Relaxed structures: Hf3ZrSb2As2

One point defect at a time was put into Hf3ZrSb2As2: Sb-on-As antisite (next to 6 Hf); As vacancy (next to 3 Hf and 3 Zr); Sb vacancy (next to 6 Hf). The perfect cell has 32 atoms. Its lattice was held, and the atoms relaxed.

A neutral Sb-on-As antisite (next to 6 Hf) in Hf3ZrSb2As2 (P3m1), 32-atom cell, relaxed in r2SCAN:
{"group": "P3m1", "cell": {"a": 7.826, "c": 13.181}, "sites": [["As", "1b", "1/3", "2/3", 0.1057], ["As", "3d", 0.3333, 0.1666, 0.6089], ["As", "3d", 0.3334, 0.1667, 0.1051], ["Hf", "1a", 0, 0, 0.7172], ["Hf", "1a", 0, 0, 0.9998], ["Hf", "1c", "2/3", "1/3", 0.5009], ["Hf", "3d", 0.0048, 0.5024, 0.0007], ["Hf", "3d", 0.1568, 0.3135, 0.4974], ["Hf", "3d", 0.5105, 0.0209, 0.7207], ["Sb", "1a", 0, 0, 0.353], ["Sb", "1b", "1/3", "2/3", 0.6095], ["Sb", "1c", "2/3", "1/3", 0.8656], ["Sb", "3d", 0.0001, 0.5, 0.3605], ["Sb", "3d", 0.1667, 0.3334, 0.8575], ["Zr", "1c", "2/3", "1/3", 0.2151], ["Zr", "3d", 0.1686, 0.3372, 0.2143]]}

A neutral Sb-on-As antisite (next to 6 Hf) in Hf3ZrSb2As2 (P3m1), 32-atom cell, relaxed in PBEsol:
{"group": "P3m1", "cell": {"a": 7.734, "c": 13.126}, "sites": [["As", "1a", 0, 0, 0.1064], ["As", "3d", 0.0001, 0.5001, 0.1055], ["As", "3d", 0.5, 0.0001, 0.6088], ["Hf", "1b", "1/3", "2/3", 0.5008], ["Hf", "1c", "2/3", "1/3", 0.0001], ["Hf", "1c", "2/3", "1/3", 0.7169], ["Hf", "3d", 0.1643, 0.3285, 0.001], ["Hf", "3d", 0.1771, 0.3542, 0.7206], ["Hf", "3d", 0.353, 0.1765, 0.4974], ["Sb", "1a", 0, 0, 0.6094], ["Sb", "1b", "1/3", "2/3", 0.8661], ["Sb", "1c", "2/3", "1/3", 0.3524], ["Sb", "3d", 0.1665, 0.333, 0.3601], ["Sb", "3d", 0.333, 0.1665, 0.8576], ["Zr", "1b", "1/3", "2/3", 0.2149], ["Zr", "3d", 0.3298, 0.1649, 0.2141]]}

A neutral As vacancy (next to 3 Hf and 3 Zr) in Hf3ZrSb2As2 (P3m1), 32-atom cell, relaxed in r2SCAN:
{"group": "P3m1", "cell": {"a": 7.826, "c": 13.181}, "sites": [["As", "1a", 0, 0, 0.6146], ["As", "3d", 0.0033, 0.5016, 0.102], ["As", "3d", 0.5003, 0.0006, 0.6072], ["Hf", "1b", "1/3", "2/3", 0.5004], ["Hf", "1c", "2/3", "1/3", 0.7153], ["Hf", "1c", "2/3", "1/3", 0.9992], ["Hf", "3d", 0.1504, 0.3008, 0.0031], ["Hf", "3d", 0.1715, 0.3431, 0.7187], ["Hf", "3d", 0.3289, 0.1645, 0.5013], ["Sb", "1b", "1/3", "2/3", 0.87], ["Sb", "1c", "2/3", "1/3", 0.3563], ["Sb", "3d", 0.1649, 0.3298, 0.3586], ["Sb", "3d", 0.333, 0.1665, 0.8556], ["Zr", "1b", "1/3", "2/3", 0.2156], ["Zr", "3d", 0.3349, 0.1675, 0.215]]}

A neutral As vacancy (next to 3 Hf and 3 Zr) in Hf3ZrSb2As2 (P3m1), 32-atom cell, relaxed in PBEsol:
{"group": "P3m1", "cell": {"a": 7.734, "c": 13.126}, "sites": [["As", "1a", 0, 0, 0.6154], ["As", "3d", 0.0037, 0.5019, 0.1023], ["As", "3d", 0.5003, 0.0007, 0.607], ["Hf", "1b", "1/3", "2/3", 0.5002], ["Hf", "1c", "2/3", "1/3", 0.7151], ["Hf", "1c", "2/3", "1/3", 0.9999], ["Hf", "3d", 0.1505, 0.301, 0.0038], ["Hf", "3d", 0.1719, 0.3438, 0.7184], ["Hf", "3d", 0.3284, 0.1642, 0.5014], ["Sb", "1b", "1/3", "2/3", 0.8713], ["Sb", "1c", "2/3", "1/3", 0.3559], ["Sb", "3d", 0.1649, 0.3297, 0.3581], ["Sb", "3d", 0.3331, 0.1666, 0.8559], ["Zr", "1b", "1/3", "2/3", 0.2152], ["Zr", "3d", 0.3339, 0.1669, 0.2143]]}

A neutral Sb vacancy (next to 6 Hf) in Hf3ZrSb2As2 (P3m1), 32-atom cell, relaxed in r2SCAN:
{"group": "P3m1", "cell": {"a": 7.826, "c": 13.181}, "sites": [["As", "1c", "2/3", "1/3", 0.1058], ["As", "1c", "2/3", "1/3", 0.6085], ["As", "3d", 0.1663, 0.3327, 0.1025], ["As", "3d", 0.1664, 0.3328, 0.6117], ["Hf", "1a", 0, 0, 0.5053], ["Hf", "1b", "1/3", "2/3", 0.7168], ["Hf", "1b", "1/3", "2/3", 0.9989], ["Hf", "3d", 0.3408, 0.1704, 0.9993], ["Hf", "3d", 0.3412, 0.1706, 0.7164], ["Hf", "3d", 0.5, 0.0001, 0.5018], ["Sb", "1b", "1/3", "2/3", 0.3607], ["Sb", "3d", 0.0002, 0.5001, 0.8576], ["Sb", "3d", 0.3308, 0.1654, 0.3606], ["Zr", "1a", 0, 0, 0.2121], ["Zr", "3d", 0.0004, 0.5002, 0.2157]]}

A neutral Sb vacancy (next to 6 Hf) in Hf3ZrSb2As2 (P3m1), 32-atom cell, relaxed in PBEsol:
{"group": "P3m1", "cell": {"a": 7.734, "c": 13.126}, "sites": [["As", "1c", "2/3", "1/3", 0.1043], ["As", "1c", "2/3", "1/3", 0.6105], ["As", "3d", 0.1664, 0.3327, 0.1037], ["As", "3d", 0.1664, 0.3329, 0.6108], ["Hf", "1a", 0, 0, 0.5047], ["Hf", "1b", "1/3", "2/3", 0.7163], ["Hf", "1b", "1/3", "2/3", 0.9994], ["Hf", "3d", 0.3371, 0.1686, 0.9989], ["Hf", "3d", 0.3372, 0.1686, 0.7169], ["Hf", "3d", 0.5003, 0.0007, 0.502], ["Sb", "1b", "1/3", "2/3", 0.3602], ["Sb", "3d", 0.0004, 0.5002, 0.8577], ["Sb", "3d", 0.3315, 0.1657, 0.3602], ["Zr", "1a", 0, 0, 0.2126], ["Zr", "3d", 0.5001, 0.0003, 0.2152]]}
